Relaxed structures: Na2Nb2Se3S

Films of Na2Nb2Se3S with (11-20) faces were cut to different thicknesses. Each has the bulk's composition, and bare surfaces. The in-plane lattice was held at the bulk's, and all atoms relaxed.

The (11-20) surface of Na2Nb2Se3S (P3m1), 3.5 Å film, relaxed in r2SCAN:
16
Lattice="14.6836 0 0 0 6.108 0 0 0 14.7393" pbc="T T F"
Se 9.564 5.202 6.033
Na 0.323 3.253 6.1
S 12.409 2.263 6.161
Se 1.974 0.814 6.324
Se 5.6 0.822 6.356
Na 7.634 2.952 6.401
Nb 11.054 0.678 7.311
Nb 3.791 2.338 7.382
Nb 11.054 3.732 7.428
Nb 3.791 5.392 7.357
Na 7.634 6.006 8.339
Se 1.974 3.868 8.415
Se 5.6 3.876 8.383
Na 0.323 0.199 8.639
S 12.409 5.317 8.578
Se 9.564 2.148 8.706

The (11-20) surface of Na2Nb2Se3S (P3m1), 3.5 Å film, relaxed in PBEsol:
16
Lattice="14.7379 0 0 0 6.0252 0 0 0 14.7393" pbc="T T F"
Na 0.437 3.236 6.07
Se 9.529 5.179 6.104
Se 1.999 0.716 6.3
S 12.517 2.347 6.291
Se 5.597 0.722 6.356
Na 7.595 2.903 6.365
Nb 11.071 0.752 7.278
Nb 3.795 2.221 7.383
Nb 3.795 5.234 7.356
Nb 11.071 3.764 7.461
Se 1.999 3.729 8.439
Se 5.597 3.735 8.383
S 12.517 5.36 8.448
Na 7.595 5.916 8.374
Se 9.529 2.166 8.635
Na 0.437 0.223 8.669

The (11-20) surface of Na2Nb2Se3S (P3m1), 5.2 Å film, relaxed in r2SCAN:
24
Lattice="14.6836 0 0 0 6.108 0 0 0 16.4786" pbc="T T F"
Se 5.547 0.773 6.248
Se 1.877 0.982 6.157
Se 9.314 5.115 6.152
Na 7.528 2.864 6.3
Na 0.102 3.265 6.367
S 12.889 5.294 6.4
Nb 3.736 2.381 6.86
Nb 11.177 3.725 6.876
Nb 3.889 0.137 8.239
Na 0.061 0.187 8.239
Se 9.559 1.936 8.239
S 12.758 2.211 8.239
Se 5.457 3.911 8.239
Se 2.162 4.169 8.239
Na 7.495 5.973 8.239
Nb 11.319 5.977 8.239
Nb 3.736 2.381 9.619
Nb 11.177 3.725 9.603
Na 0.102 3.265 10.112
S 12.889 5.294 10.078
Se 5.547 0.773 10.231
Na 7.528 2.864 10.178
Se 1.877 0.982 10.321
Se 9.314 5.115 10.326

The (11-20) surface of Na2Nb2Se3S (P3m1), 5.2 Å film, relaxed in PBEsol:
24
Lattice="14.7379 0 0 0 6.0252 0 0 0 16.4786" pbc="T T F"
Se 1.94 0.891 6.215
Se 9.405 5.12 6.209
Se 5.568 0.8 6.262
Na 7.544 2.906 6.307
Na 0.086 3.144 6.373
S 12.941 5.184 6.409
Nb 3.755 2.38 6.858
Nb 11.227 3.642 6.876
Na 0.041 0.132 8.239
Nb 3.86 0.166 8.239
Se 9.596 1.944 8.239
S 12.758 2.125 8.239
Se 5.43 3.912 8.239
Se 2.167 4.073 8.239
Na 7.505 5.946 8.239
Nb 11.335 5.868 8.239
Nb 3.755 2.38 9.621
Nb 11.227 3.642 9.603
Na 0.086 3.144 10.106
S 12.941 5.184 10.069
Se 5.568 0.8 10.217
Na 7.544 2.906 10.172
Se 1.94 0.891 10.264
Se 9.405 5.12 10.269

The (11-20) surface of Na2Nb2Se3S (P3m1), 7.0 Å film, relaxed in r2SCAN:
32
Lattice="14.6836 0 0 0 6.108 0 0 0 18.2179" pbc="T T F"
Na 7.501 3.052 6.121
Na 0.046 3.077 6.22
Se 1.988 0.922 6.303
Se 5.532 0.913 6.274
Se 9.46 5.19 6.275
S 12.885 5.137 6.519
Nb 3.771 2.503 7.058
Nb 11.207 3.582 7.093
Na 7.487 6.093 8.089
Na 0.041 0.055 8.18
Se 9.441 2.038 8.179
S 12.799 2.043 8.186
Se 2.046 4.075 8.166
Se 5.508 4.055 8.165
Nb 11.205 0.071 8.263
Nb 3.776 6.058 8.253
Nb 3.776 3.004 9.965
Na 0.041 3.109 10.038
Nb 11.205 3.125 9.955
Se 9.441 5.092 10.039
S 12.799 5.097 10.032
Se 2.046 1.021 10.052
Se 5.508 1.001 10.052
Na 7.487 3.039 10.129
Nb 11.207 0.528 11.125
Nb 3.771 5.557 11.16
S 12.885 2.083 11.699
Se 9.46 2.136 11.943
Se 1.988 3.976 11.915
Se 5.532 3.967 11.944
Na 0.046 0.023 11.998
Na 7.501 6.106 12.097

The (11-20) surface of Na2Nb2Se3S (P3m1), 7.0 Å film, relaxed in PBEsol:
32
Lattice="14.7379 0 0 0 6.0252 0 0 0 18.2179" pbc="T T F"
Na 7.539 3.005 6.196
Na 0.037 3.021 6.304
Se 9.546 5.104 6.342
Se 2.052 0.931 6.388
Se 5.497 0.925 6.351
S 12.884 5.038 6.576
Nb 3.785 2.622 7.033
Nb 11.255 3.402 7.058
Na 7.52 6.015 8.074
Na 0.024 0.049 8.171
Se 9.488 2.004 8.232
S 12.832 1.991 8.24
Se 2.057 4.035 8.223
Se 5.529 4.015 8.224
Nb 11.243 0.064 8.262
Nb 3.793 5.98 8.255
Se 2.057 1.022 9.995
Se 5.529 1.002 9.994
Nb 3.793 2.967 9.963
Na 0.024 3.061 10.047
Nb 11.243 3.076 9.956
Se 9.488 5.016 9.986
S 12.832 5.004 9.978
Na 7.52 3.003 10.144
Nb 11.255 0.39 11.16
Nb 3.785 5.635 11.185
S 12.884 2.025 11.642
Se 2.052 3.944 11.83
Na 0.037 0.009 11.914
Se 9.546 2.091 11.876
Se 5.497 3.938 11.867
Na 7.539 6.018 12.022

The (11-20) surface of Na2Nb2Se3S (P3m1), 8.7 Å film, relaxed in r2SCAN:
40
Lattice="14.6836 0 0 0 6.108 0 0 0 19.9573" pbc="T T F"
Se 1.619 1.329 5.526
Se 9.141 4.745 5.492
Na 7.376 2.641 5.872
Na 14.647 3.498 6.033
Se 5.358 0.61 6.215
S 12.743 5.453 6.439
Nb 3.458 2.035 6.925
Nb 10.933 4.048 6.961
Na 7.702 5.831 7.73
Na 0.248 0.322 7.833
Se 5.471 3.716 8.001
S 12.784 2.381 8.095
Se 9.621 2.094 8.187
Se 2.232 4.009 8.194
Nb 11.434 0.176 8.384
Nb 4.017 5.949 8.355
Se 5.757 0.756 9.979
Se 2.221 0.881 9.979
Nb 3.968 2.764 9.979
Na 7.529 3.026 9.979
Na 0.083 3.156 9.979
Nb 11.351 3.329 9.979
Se 9.619 5.232 9.979
S 13.008 5.342 9.979
Nb 11.434 0.176 11.573
Nb 4.017 5.949 11.602
Se 9.621 2.094 11.77
Se 2.232 4.009 11.763
S 12.784 2.381 11.862
Se 5.471 3.716 11.957
Na 0.248 0.322 12.124
Na 7.702 5.831 12.228
Nb 3.458 2.035 13.032
Nb 10.933 4.048 12.996
S 12.743 5.453 13.518
Se 5.358 0.61 13.743
Na 14.647 3.498 13.924
Na 7.376 2.641 14.085
Se 1.619 1.329 14.431
Se 9.141 4.745 14.466

The (11-20) surface of Na2Nb2Se3S (P3m1), 8.7 Å film, relaxed in PBEsol:
40
Lattice="14.7379 0 0 0 6.0252 0 0 0 19.9573" pbc="T T F"
Se 9.166 4.727 5.533
Se 1.611 1.247 5.585
Na 7.437 2.587 5.873
Na 14.73 3.467 6.025
Se 5.375 0.593 6.271
S 12.788 5.39 6.482
Nb 3.453 1.978 6.962
Nb 10.963 4.018 6.99
Na 7.729 5.751 7.771
Na 0.231 0.319 7.884
Se 5.465 3.629 7.988
S 12.802 2.386 8.087
Se 9.677 2.097 8.233
Se 2.264 3.927 8.24
Nb 11.482 0.207 8.401
Nb 4.038 5.839 8.379
Se 5.782 0.731 9.979
Se 2.252 0.853 9.979
Nb 3.996 2.711 9.979
Na 7.534 3.002 9.979
Na 0.061 3.113 9.979
Nb 11.403 3.305 9.979
Se 9.68 5.185 9.979
S 13.05 5.284 9.979
Nb 11.482 0.207 11.557
Nb 4.038 5.839 11.578
Se 9.677 2.097 11.724
Se 2.264 3.927 11.718
S 12.802 2.386 11.87
Se 5.465 3.629 11.969
Na 0.231 0.319 12.073
Na 7.729 5.751 12.187
Nb 3.453 1.978 12.995
Nb 10.963 4.018 12.967
S 12.788 5.39 13.475
Se 5.375 0.593 13.687
Na 14.73 3.467 13.932
Na 7.437 2.587 14.085
Se 1.611 1.247 14.372
Se 9.166 4.727 14.424
